Relaxed structures: TaW2S6

One point defect at a time was put into TaW2S6: S vacancy (site 2 of 6); S vacancy (site 4 of 6). The perfect cell has 27 atoms. Its lattice was held, and the atoms relaxed.

TaW2S6 (Cm), relaxed in r2SCAN+D3(BJ)-ATM:
{"group": "Cm", "cell": {"a": 12.396, "b": 3.233, "c": 9.65, "beta": 120.58}, "sites": [["S", "2a", 0.1108, 0, 0.4781], ["S", "2a", 0.1634, 0.5, 0.0786], ["S", "2a", 0.2761, 0.5, 0.8054], ["S", "2a", 0.3366, 0, 0.4206], ["S", "2a", 0.4414, 0, 0.1355], ["S", "2a", 0.499, 0.5, 0.749], ["Ta", "2a", 0.1674, 0.5, 0.3365], ["W", "2a", 0.3335, 0, 0.6688], ["W", "2a", 0.497, 0.5, 0.9962]]}

A neutral S vacancy (site 2 of 6) in TaW2S6 (Cm), 27-atom cell, relaxed in r2SCAN+D3(BJ):
26
Lattice="-6.1442 -4.8422 -0.0787 -6.1442 4.8422 -0.0787 4.9576 0 -8.2365" pbc="T T T"
S 0.43 0.047 -7.708
S 0.43 3.181 -7.708
S 0.443 -3.228 -7.641
S -2.593 -3.228 -7.21
S -2.58 0.036 -7.209
S -2.58 3.192 -7.209
Ta -6.902 -1.58 -5.592
Ta -6.942 1.614 -5.593
Ta -0.758 -0.034 -5.513
S -5.249 -3.228 -4.888
S -5.256 0.052 -4.806
S -5.256 3.176 -4.806
S -8.359 -0.008 -4.417
S -2.155 1.614 -4.378
S -2.215 -1.607 -4.338
W -6.515 -3.228 -2.834
W -6.583 0.049 -2.792
W -6.583 3.179 -2.792
S -4.907 -1.55 -2.135
S -4.907 4.779 -2.135
S -7.947 -1.612 -1.734
S -1.802 -0.002 -1.655
S -8.017 1.614 -1.719
W -6.192 1.614 -0.211
W -6.165 -1.596 -0.111
W -0.021 -0.018 -0.032

A neutral S vacancy (site 2 of 6) in TaW2S6 (Cm), 27-atom cell, relaxed in rVV10:
26
Lattice="-6.1877 -4.9103 -0.0823 -6.1877 4.9103 -0.0823 4.9893 0 -8.3446" pbc="T T T"
S 0.444 0.047 -7.813
S 0.444 3.226 -7.813
S 0.456 -3.274 -7.743
S -2.625 -3.274 -7.306
S -2.619 0.031 -7.302
S -2.619 3.242 -7.302
Ta -6.953 -1.611 -5.675
Ta -6.99 1.637 -5.667
Ta -0.765 -0.026 -5.592
S -5.273 -3.274 -4.954
S -5.283 0.048 -4.875
S -5.283 3.226 -4.875
S -8.428 -0.008 -4.483
S -2.24 -1.628 -4.4
S -2.187 1.637 -4.435
W -6.562 -3.274 -2.874
W -6.628 0.053 -2.832
W -6.628 3.221 -2.832
S -4.927 -1.57 -2.168
S -4.927 4.843 -2.168
S -8.017 -1.634 -1.761
S -1.829 -0.003 -1.678
S -8.088 1.637 -1.741
W -6.24 1.637 -0.203
W -6.208 -1.617 -0.117
W -0.02 -0.02 -0.034

A neutral S vacancy (site 2 of 6) in TaW2S6 (Cm), 27-atom cell, relaxed in r2SCAN+D3(BJ)-ATM:
26
Lattice="-6.1974 -4.8499 -0.0733 -6.1974 4.8499 -0.0733 5.0079 0 -8.2489" pbc="T T T"
S 0.426 0.048 -7.715
S 0.426 3.186 -7.715
S 0.44 -3.233 -7.648
S -2.597 -3.233 -7.217
S -2.581 0.038 -7.216
S -2.581 3.196 -7.216
Ta -6.957 -1.58 -5.589
Ta -6.999 1.617 -5.592
Ta -0.76 -0.036 -5.516
S -5.305 -3.233 -4.887
S -5.311 0.054 -4.803
S -5.311 3.18 -4.803
S -8.416 -0.007 -4.415
S -2.155 1.617 -4.384
S -2.218 -1.609 -4.341
W -6.57 -3.233 -2.831
W -6.64 0.048 -2.789
W -6.64 3.185 -2.789
S -4.962 -1.553 -2.131
S -4.962 4.787 -2.131
S -8.001 -1.615 -1.729
S -1.804 -0.002 -1.656
S -8.072 1.617 -1.715
W -6.244 1.617 -0.208
W -6.218 -1.598 -0.104
W -0.021 -0.018 -0.031

A neutral S vacancy (site 4 of 6) in TaW2S6 (Cm), 27-atom cell, relaxed in r2SCAN+D3(BJ):
26
Lattice="-6.1442 -4.8422 -0.0787 -6.1442 4.8422 -0.0787 4.9576 0 -8.2365" pbc="T T T"
W 4.954 0 -8.234
S -5.688 -1.6 -7.67
S 0.468 0 -7.651
S -5.688 1.6 -7.67
S -2.576 -3.208 -7.186
S -2.541 0 -7.207
S -2.576 3.208 -7.186
Ta -6.958 -1.538 -5.558
Ta -6.958 1.538 -5.558
Ta -0.749 0 -5.504
S -5.266 -3.154 -4.882
S -5.266 3.154 -4.882
S -2.203 -1.625 -4.385
S -8.447 0 -4.429
S -2.203 1.625 -4.385
W -6.622 0 -2.878
W -6.552 -3.21 -2.843
W -6.552 3.21 -2.843
S -4.923 -1.572 -2.22
S -4.923 1.572 -2.22
S 1.237 0 -2.064
S -7.957 -1.604 -1.705
S -7.957 1.604 -1.705
S -1.784 0 -1.627
W -6.133 -1.61 -0.127
W -6.133 1.61 -0.127

A neutral S vacancy (site 4 of 6) in TaW2S6 (Cm), 27-atom cell, relaxed in rVV10:
26
Lattice="-6.1877 -4.9103 -0.0823 -6.1877 4.9103 -0.0823 4.9893 0 -8.3446" pbc="T T T"
S -5.715 -1.617 -7.77
S 0.485 0 -7.755
S -5.715 1.617 -7.77
S -2.612 -3.255 -7.283
S -2.576 0 -7.305
S -2.612 3.255 -7.283
Ta -7.013 -1.566 -5.638
Ta -0.757 0 -5.584
Ta -7.013 1.566 -5.638
S -5.294 -3.198 -4.952
S -5.294 3.198 -4.952
S -8.516 0 -4.494
S -2.234 -1.645 -4.445
S -2.234 1.645 -4.445
W -6.6 -3.254 -2.884
W -6.667 0 -2.92
W -6.6 3.254 -2.884
S -11.117 0 -2.258
S -4.943 -1.593 -2.25
S -4.943 1.593 -2.25
S -8.025 -1.626 -1.729
S -1.812 0 -1.651
S -8.025 1.626 -1.729
W -6.175 -1.635 -0.126
W -6.175 1.635 -0.126
W -0.005 0 0

A neutral S vacancy (site 4 of 6) in TaW2S6 (Cm), 27-atom cell, relaxed in r2SCAN+D3(BJ)-ATM:
26
Lattice="-6.1974 -4.8499 -0.0733 -6.1974 4.8499 -0.0733 5.0079 0 -8.2489" pbc="T T T"
W 5.004 0 -8.246
S -5.745 -1.603 -7.672
S 0.465 0 -7.657
S -5.745 1.603 -7.672
S -2.578 -3.213 -7.193
S -2.542 0 -7.211
S -2.578 3.213 -7.193
Ta -7.012 -1.536 -5.554
Ta -7.012 1.536 -5.554
Ta -0.751 0 -5.506
S -5.321 -3.157 -4.88
S -5.321 3.157 -4.88
S -2.205 -1.629 -4.389
S -8.507 0 -4.426
S -2.205 1.629 -4.389
W -6.679 0 -2.877
W -6.607 -3.216 -2.84
W -6.607 3.216 -2.84
S -4.979 -1.574 -2.218
S -4.979 1.574 -2.218
S 1.235 0 -2.065
S -8.012 -1.607 -1.701
S -8.012 1.607 -1.701
S -1.784 0 -1.627
W -6.187 -1.613 -0.123
W -6.187 1.613 -0.123
